Relaxed structures: C9H7As3

Hydrostatic pressure was applied to C9H7As3. The atoms and the lattice relaxed at each pressure.

C9H7As3 (P-1), at 1 GPa, relaxed in rVV10:
{"group": "P-1", "cell": {"a": 3.953, "b": 9.453, "c": 13.17, "alpha": 99.52, "beta": 96.12, "gamma": 99.57}, "sites": [["As", "2i", 0.0731, 0.1624, 0.6344], ["As", "2i", 0.2012, 0.8536, 0.7221], ["As", "2i", 0.4293, 0.6874, 0.0273], ["C", "2i", 0.0174, 0.6942, 0.2845], ["C", "2i", 0.0517, 0.4333, 0.2175], ["C", "2i", 0.1057, 0.5832, 0.2127], ["C", "2i", 0.1234, 0.6387, 0.7122], ["C", "2i", 0.2267, 0.5787, 0.6198], ["C", "2i", 0.2553, 0.6326, 0.1294], ["C", "2i", 0.3977, 0.6776, 0.562], ["C", "2i", 0.4504, 0.0661, 0.1512], ["C", "2i", 0.4557, 0.823, 0.6051], ["H", "2i", 0.1501, 0.3666, 0.1557], ["H", "2i", 0.1652, 0.4617, 0.59], ["H", "2i", 0.2814, 0.143, 0.1361], ["H", "2i", 0.3008, 0.9635, 0.1638], ["H", "2i", 0.4035, 0.9561, 0.914], ["H", "2i", 0.4348, 0.09, 0.4332], ["H", "2i", 0.4708, 0.638, 0.4864]]}

C9H7As3 (P-1), at 2 GPa, relaxed in r2SCAN+D3(BJ):
{"group": "P-1", "cell": {"a": 3.792, "b": 9.28, "c": 12.986, "alpha": 98.55, "beta": 96.25, "gamma": 97.98}, "sites": [["As", "2i", 0.0742, 0.1622, 0.6361], ["As", "2i", 0.1982, 0.8527, 0.7192], ["As", "2i", 0.4164, 0.6921, 0.0226], ["C", "2i", 0.0118, 0.6942, 0.282], ["C", "2i", 0.0562, 0.4318, 0.2159], ["C", "2i", 0.1053, 0.5826, 0.2102], ["C", "2i", 0.1237, 0.6401, 0.713], ["C", "2i", 0.2219, 0.5784, 0.6189], ["C", "2i", 0.2535, 0.6332, 0.1256], ["C", "2i", 0.3952, 0.6765, 0.5595], ["C", "2i", 0.4568, 0.8224, 0.6027], ["C", "2i", 0.4616, 0.0593, 0.1554], ["H", "2i", 0.1511, 0.4617, 0.5897], ["H", "2i", 0.161, 0.365, 0.1542], ["H", "2i", 0.2814, 0.1342, 0.1335], ["H", "2i", 0.3125, 0.959, 0.173], ["H", "2i", 0.382, 0.9692, 0.908], ["H", "2i", 0.4341, 0.0904, 0.4368], ["H", "2i", 0.4657, 0.6372, 0.4828]]}

C9H7As3 (P-1), at 2 GPa, relaxed in rVV10:
{"group": "P-1", "cell": {"a": 3.842, "b": 9.351, "c": 12.959, "alpha": 99.26, "beta": 96.87, "gamma": 99.35}, "sites": [["As", "2i", 0.0738, 0.1615, 0.6345], ["As", "2i", 0.2082, 0.8576, 0.7216], ["As", "2i", 0.4355, 0.6907, 0.0236], ["C", "2i", 0.0178, 0.6941, 0.2831], ["C", "2i", 0.0549, 0.4309, 0.2158], ["C", "2i", 0.1087, 0.5824, 0.2107], ["C", "2i", 0.1266, 0.6412, 0.7134], ["C", "2i", 0.2294, 0.5792, 0.6199], ["C", "2i", 0.2601, 0.6331, 0.1266], ["C", "2i", 0.4017, 0.6774, 0.5601], ["C", "2i", 0.4322, 0.0594, 0.1492], ["C", "2i", 0.4643, 0.8245, 0.6028], ["H", "2i", 0.159, 0.3637, 0.1541], ["H", "2i", 0.1635, 0.461, 0.5906], ["H", "2i", 0.2576, 0.1366, 0.1316], ["H", "2i", 0.279, 0.9564, 0.1627], ["H", "2i", 0.4165, 0.9642, 0.916], ["H", "2i", 0.4285, 0.0886, 0.4375], ["H", "2i", 0.4719, 0.6364, 0.4832]]}

C9H7As3 (P-1), at 4 GPa, relaxed in r2SCAN+D3(BJ):
{"group": "P-1", "cell": {"a": 3.658, "b": 9.11, "c": 12.643, "alpha": 98.25, "beta": 97.86, "gamma": 98.14}, "sites": [["As", "2i", 0.0788, 0.1615, 0.6367], ["As", "2i", 0.2331, 0.862, 0.7201], ["As", "2i", 0.4318, 0.6963, 0.0195], ["C", "2i", 0.0106, 0.6928, 0.2802], ["C", "2i", 0.052, 0.4257, 0.2135], ["C", "2i", 0.1062, 0.5795, 0.2078], ["C", "2i", 0.1399, 0.6462, 0.7152], ["C", "2i", 0.2316, 0.5806, 0.6192], ["C", "2i", 0.2603, 0.6321, 0.1226], ["C", "2i", 0.4022, 0.0508, 0.1503], ["C", "2i", 0.4098, 0.6774, 0.5569], ["C", "2i", 0.4856, 0.8264, 0.5999], ["H", "2i", 0.1474, 0.4619, 0.5902], ["H", "2i", 0.1634, 0.3579, 0.1522], ["H", "2i", 0.2181, 0.1283, 0.127], ["H", "2i", 0.2453, 0.9486, 0.1673], ["H", "2i", 0.4073, 0.0868, 0.4427], ["H", "2i", 0.439, 0.9781, 0.9141], ["H", "2i", 0.4711, 0.6354, 0.478]]}

C9H7As3 (P-1), at 4 GPa, relaxed in rVV10:
{"group": "P-1", "cell": {"a": 3.728, "b": 9.203, "c": 12.583, "alpha": 77.93, "beta": 81.81, "gamma": 79.87}, "sites": [["As", "2i", 0.4356, 0.3025, 0.0222], ["As", "2i", 0.4411, 0.837, 0.6352], ["As", "2i", 0.4661, 0.8671, 0.2765], ["C", "2i", 0.0991, 0.5787, 0.7926], ["C", "2i", 0.1018, 0.8271, 0.3999], ["C", "2i", 0.1395, 0.6765, 0.4419], ["C", "2i", 0.1424, 0.3682, 0.1229], ["C", "2i", 0.1681, 0.4243, 0.7879], ["C", "2i", 0.206, 0.9512, 0.1438], ["C", "2i", 0.26, 0.6922, 0.719], ["C", "2i", 0.3789, 0.5805, 0.3787], ["C", "2i", 0.4332, 0.3526, 0.7169], ["H", "2i", 0.001, 0.6442, 0.151], ["H", "2i", 0.0034, 0.6316, 0.5214], ["H", "2i", 0.0224, 0.0529, 0.1597], ["H", "2i", 0.0474, 0.0875, 0.5559], ["H", "2i", 0.0568, 0.871, 0.1225], ["H", "2i", 0.4183, 0.9821, 0.0773], ["H", "2i", 0.4323, 0.46, 0.4075]]}
